Relaxed structures: Mg5ZnO6

Hydrostatic pressure was applied to Mg5ZnO6. The atoms and the lattice relaxed at each pressure.

Mg5ZnO6 (P-3m1), relaxed in r2SCAN (VASP):
{"group": "P-3m1", "cell": {"a": 2.977, "c": 14.573}, "sites": [["Mg", "1a", 0, 0, 0], ["Mg", "2d", "1/3", "2/3", 0.166], ["Mg", "2d", "1/3", "2/3", 0.668], ["O", "2c", 0, 0, 0.2489], ["O", "2d", "1/3", "2/3", 0.4132], ["O", "2d", "1/3", "2/3", 0.917], ["Zn", "1b", 0, 0, 0.5]]}

Mg5ZnO6 (P-3m1), relaxed in PBEsol+D3 (SIESTA):
{"group": "P-3m1", "cell": {"a": 2.982, "c": 14.576}, "sites": [["Mg", "1a", 0, 0, 0], ["Mg", "2d", "1/3", "2/3", 0.1667], ["Mg", "2d", "1/3", "2/3", 0.6666], ["O", "2c", 0, 0, 0.25], ["O", "2d", "1/3", "2/3", 0.4148], ["O", "2d", "1/3", "2/3", 0.9167], ["Zn", "1b", 0, 0, 0.5]]}

Mg5ZnO6 (P-3m1), at 5 GPa, relaxed in r2SCAN (VASP):
{"group": "P-3m1", "cell": {"a": 2.95, "c": 14.443}, "sites": [["Mg", "1a", 0, 0, 0], ["Mg", "2d", "1/3", "2/3", 0.1659], ["Mg", "2d", "1/3", "2/3", 0.6681], ["O", "2c", 0, 0, 0.2488], ["O", "2d", "1/3", "2/3", 0.413], ["O", "2d", "1/3", "2/3", 0.917], ["Zn", "1b", 0, 0, 0.5]]}

Mg5ZnO6 (P-3m1), at 5 GPa, relaxed in PBEsol (VASP):
{"group": "P-3m1", "cell": {"a": 2.958, "c": 14.466}, "sites": [["Mg", "1a", 0, 0, 0], ["Mg", "2d", "1/3", "2/3", 0.1661], ["Mg", "2d", "1/3", "2/3", 0.6676], ["O", "2c", 0, 0, 0.2492], ["O", "2d", "1/3", "2/3", 0.4135], ["O", "2d", "1/3", "2/3", 0.9169], ["Zn", "1b", 0, 0, 0.5]]}

Mg5ZnO6 (P-3m1), at 5 GPa, relaxed in PBEsol+D3 (SIESTA):
{"group": "P-3m1", "cell": {"a": 2.955, "c": 14.434}, "sites": [["Mg", "1a", 0, 0, 0], ["Mg", "2d", "1/3", "2/3", 0.1666], ["Mg", "2d", "1/3", "2/3", 0.6668], ["O", "2c", 0, 0, 0.2499], ["O", "2d", "1/3", "2/3", 0.4145], ["O", "2d", "1/3", "2/3", 0.9167], ["Zn", "1b", 0, 0, 0.5]]}

Mg5ZnO6 (P-3m1), at 10 GPa, relaxed in r2SCAN (VASP):
{"group": "P-3m1", "cell": {"a": 2.926, "c": 14.328}, "sites": [["Mg", "1a", 0, 0, 0], ["Mg", "2d", "1/3", "2/3", 0.1658], ["Mg", "2d", "1/3", "2/3", 0.6683], ["O", "2c", 0, 0, 0.2487], ["O", "2d", "1/3", "2/3", 0.4128], ["O", "2d", "1/3", "2/3", 0.9171], ["Zn", "1b", 0, 0, 0.5]]}

Mg5ZnO6 (P-3m1), at 10 GPa, relaxed in PBEsol (VASP):
{"group": "P-3m1", "cell": {"a": 2.933, "c": 14.345}, "sites": [["Mg", "1a", 0, 0, 0], ["Mg", "2d", "1/3", "2/3", 0.1661], ["Mg", "2d", "1/3", "2/3", 0.6678], ["O", "2c", 0, 0, 0.2491], ["O", "2d", "1/3", "2/3", 0.4133], ["O", "2d", "1/3", "2/3", 0.917], ["Zn", "1b", 0, 0, 0.5]]}

Mg5ZnO6 (P-3m1), at 10 GPa, relaxed in PBEsol+D3 (SIESTA):
{"group": "P-3m1", "cell": {"a": 2.927, "c": 14.304}, "sites": [["Mg", "1a", 0, 0, 0], ["Mg", "2d", "1/3", "2/3", 0.1665], ["Mg", "2d", "1/3", "2/3", 0.667], ["O", "2c", 0, 0, 0.2498], ["O", "2d", "1/3", "2/3", 0.4143], ["O", "2d", "1/3", "2/3", 0.9167], ["Zn", "1b", 0, 0, 0.5]]}

Mg5ZnO6 (P-3m1), at 20 GPa, relaxed in r2SCAN (VASP):
{"group": "P-3m1", "cell": {"a": 2.885, "c": 14.127}, "sites": [["Mg", "1a", 0, 0, 0], ["Mg", "2d", "1/3", "2/3", 0.1657], ["Mg", "2d", "1/3", "2/3", 0.6685], ["O", "2c", 0, 0, 0.2485], ["O", "2d", "1/3", "2/3", 0.4125], ["O", "2d", "1/3", "2/3", 0.9172], ["Zn", "1b", 0, 0, 0.5]]}

Mg5ZnO6 (P-3m1), at 20 GPa, relaxed in PBEsol (VASP):
{"group": "P-3m1", "cell": {"a": 2.89, "c": 14.135}, "sites": [["Mg", "1a", 0, 0, 0], ["Mg", "2d", "1/3", "2/3", 0.1659], ["Mg", "2d", "1/3", "2/3", 0.6681], ["O", "2c", 0, 0, 0.2488], ["O", "2d", "1/3", "2/3", 0.4129], ["O", "2d", "1/3", "2/3", 0.9171], ["Zn", "1b", 0, 0, 0.5]]}

Mg5ZnO6 (P-3m1), at 20 GPa, relaxed in PBEsol+D3 (SIESTA):
{"group": "P-3m1", "cell": {"a": 2.884, "c": 14.089}, "sites": [["Mg", "1a", 0, 0, 0], ["Mg", "2d", "1/3", "2/3", 0.1663], ["Mg", "2d", "1/3", "2/3", 0.6674], ["O", "2c", 0, 0, 0.2495], ["O", "2d", "1/3", "2/3", 0.4139], ["O", "2d", "1/3", "2/3", 0.9168], ["Zn", "1b", 0, 0, 0.5]]}
